Relaxed structures: Si2CGe

Biaxial strain was applied to Si2CGe in the (001) plane. Positive strain is tensile. Indices refer to the conventional cell of the ordered crystal (P-4m2). The atoms and the rest of the lattice relaxed, so that the only stress is the imposed one.

Si2CGe (P-4m2), -2% biaxial strain in the (001) plane, relaxed in PBE (VASP):
{"group": "P-4m2", "cell": {"a": 3.382, "c": 5.211}, "sites": [["C", "1b", 0.5, 0.5, 0], ["Ge", "1d", 0, 0, 0.5], ["Si", "2g", 0, 0.5, 0.8071]]}

Si2CGe (P-4m2), -1% biaxial strain in the (001) plane, relaxed in PBE (VASP):
{"group": "P-4m2", "cell": {"a": 3.416, "c": 5.169}, "sites": [["C", "1b", 0.5, 0.5, 0], ["Ge", "1d", 0, 0, 0.5], ["Si", "2g", 0, 0.5, 0.8056]]}

Si2CGe (P-4m2), +1% biaxial strain in the (001) plane, relaxed in PBE (VASP):
{"group": "P-4m2", "cell": {"a": 3.485, "c": 5.091}, "sites": [["C", "1b", 0.5, 0.5, 0], ["Ge", "1d", 0, 0, 0.5], ["Si", "2g", 0, 0.5, 0.8033]]}

Si2CGe (P-4m2), +2% biaxial strain in the (001) plane, relaxed in PBE (VASP):
{"group": "P-4m2", "cell": {"a": 3.52, "c": 5.05}, "sites": [["C", "1b", 0.5, 0.5, 0], ["Ge", "1d", 0, 0, 0.5], ["Si", "2g", 0, 0.5, 0.802]]}

Si2CGe (P-4m2), +2% biaxial strain in the (001) plane, other dimensions held, relaxed in PBE (VASP):
{"group": "P-4m2", "cell": {"a": 3.52, "c": 5.136}, "sites": [["C", "1b", 0.5, 0.5, 0], ["Ge", "1d", 0, 0, 0.5], ["Si", "2g", 0, 0.5, 0.8018]]}
